Computed properties of Zr4TiSn3O16 (Pmm2)

This crystal was modelled from TiO2 (P42/mnm) by making a 2 + 2 superlattice of Ti and Zr (110) planes, then replacing 75% of the Ti by Sn in an ordered pattern.

Method
We optimised the atoms and lattice with plane-wave HSE06, keeping the symmetry. For comparison we relaxed it with r2SCAN and the machine-learned potential MACE-MPA-0.

Computing times, on virtual CPUs of a shared AMD EPYC server
Method | k-points | One run
HSE06 | 8×4×2 | 8 min on 8 CPUs
r2SCAN | 8×4×2 | 3.6 min on 2 CPUs
MACE-MPA-0 | n/a | under 1 s on 1 CPU
One run is the wall time to compute the 24-atom cell from scratch, at fixed geometry with those k-points, plus any analysis of its bands, orbitals and charges, which differs between methods.

A machine-learned potential finds that this structure, once disturbed, distorts and gains at least 5 meV per atom.

Structure
The crystal is orthorhombic (Pmm2). Its primitive cell in extended XYZ format, in Å:
24
Lattice="3.1914 0 0 0 6.7809 0 0 0 13.5264" pbc="T T T"
O 0 0 2.083
O 0 0 8.83
O 0 3.39 5.513
O 0 3.39 12.084
O 0 3.39 1.265
O 0 3.39 8.164
O 0 0 4.751
O 0 0 11.419
O 1.596 5.463 13.494
O 1.596 5.462 6.806
O 1.596 2.074 3.392
O 1.596 2.137 10.125
O 1.596 1.318 13.494
O 1.596 1.319 6.806
O 1.596 4.707 3.392
O 1.596 4.644 10.125
Zr 0 0 13.513
Zr 0 3.39 3.388
Zr 1.596 3.39 13.437
Zr 1.596 0 3.414
Sn 0 0 6.792
Sn 1.596 3.39 6.84
Sn 1.596 0 10.118
Ti 0 3.39 10.125

Properties
Band gap (eV): HSE06 gives 3.62, r2SCAN gives 2.40
Formation energy (eV/atom): HSE06 gives −2.783, r2SCAN gives −2.936, MACE-MPA-0 gives −2.797
Volume per atom (Å³): HSE06 gives 12.20, r2SCAN gives 12.30, MACE-MPA-0 gives 12.77
Harmonic-mean electron mass (m_e): r2SCAN gives 0.771

In HSE06 the gap is direct in this ordered cell.

Stability
At 0 K, PBEsol in a DFT program finds it unstable, with imaginary vibration at the zone centre (down to 237i cm⁻¹).